Eu5Ag19B6 (P6/mmm)

The starting structure is that of Lu5Ni19B6 (P6/mmm), with Lu replaced by Eu, and Ni replaced by Ag.

VASP relaxed the atoms and the lattice in PBE+U, with PBE PAW potentials (B, Ag, Eu), a 520 eV cutoff, Gaussian smearing of 0.1 eV, U = 6 eV on Eu f and 5×5×2 k-points along the computed cell's own vectors. The spins are collinear and spin–orbit coupling is left out, so no moment has an orbital part. An atom's moment is the part within a sphere round it, so the atoms' moments needn't add up to the cell's. In a test, a search of spin orders like the one below ended with antiparallel spins for three in four known antiferromagnets, and with parallel ones for seven in eight ferromagnets.

Computing times, on virtual CPUs of a shared Intel Xeon server
Method | k-points | Work | Runs | Total CPU time
PBE+U (VASP) | 5×5×2 | 1 cell of 30 atoms, relaxed | 6 | 54 h
A total includes any relaxation, mostly from another method's geometry, and further runs for band edges, spin states, other properties or references, whose cells and meshes can differ.

The PBE+U formation energy is against the pure elements, each relaxed by the same method, and has no fitted corrections. In a test on known compounds, such values lay typically 0.05 eV per atom from measured enthalpies, and over 0.18 in one case of ten.

Property | Method and value
Net spin moment of the 30-atom cell | PBE+U gives 36.63 μB
Formation energy | PBE+U gives 0.184 eV/atom
Volume | PBE+U gives 18.74 Å³ per atom

In PBE+U the state given has parallel spins, and no gap or one of under 0.1 eV. Its spins started with sizes of 7 μB on Eu. The crystal was first relaxed from a start with parallel spins, and one other pattern of signs was then tried at that geometry. The first state is the one given. The other had antiparallel spins that don't cancel, with a net moment of 21.94 μB for this cell, and lay 6 meV per atom of Eu above it. So small a difference leaves the true order open. The relaxation kept the symmetry of the atoms and their starting spins. Any distortions of under 0.02 Å were then averaged out.

As the formation energy is positive, the crystal is unstable against its elements in this method.

The crystal is hexagonal (P6/mmm). Its 30-atom cell in fractional coordinates:
a, b, c = 5.914, 5.914, 18.561 Å; α, β, γ = 90°, 90°, 120°
B 0.6667 0.3333 0.915
B 0.3333 0.6667 0.915
B 0.3333 0.6667 0.085
B 0.6667 0.3333 0.085
B 0.3333 0.6667 0.5
B 0.6667 0.3333 0.5
Ag 0.5 0 0
Ag 0.5 0.5 0
Ag 0.6667 0.3333 0.2932
Ag 0.3333 0.6667 0.2932
Ag 0.3333 0.6667 0.7068
Ag 0.6667 0.3333 0.7068
Ag 0 0.5 0.1688
Ag 0.5 0 0.1688
Ag 0.5 0.5 0.1688
Ag 0 0.5 0.8312
Ag 0.5 0 0.8312
Ag 0.5 0.5 0.8312
Ag 0 0.5 0.4179
Ag 0.5 0 0.4179
Ag 0.5 0.5 0.4179
Ag 0 0.5 0.5821
Ag 0.5 0 0.5821
Ag 0.5 0.5 0.5821
Ag 0 0.5 0
Eu 0 0 0.7044
Eu 0 0 0.2956
Eu 0 0 0.9078
Eu 0 0 0.0922
Eu 0 0 0.5

Spin moments in μB, in the same order of atoms:
PBE+U: −0.01 −0.01 −0.01 −0.01 0.00 0.00 0.01 0.01 0.01 0.01 0.01 0.01 0.02 0.02 0.02 0.02 0.02 0.02 0.01 0.01 0.01 0.01 0.01 0.01 0.01 6.77 6.77 6.79 6.79 6.78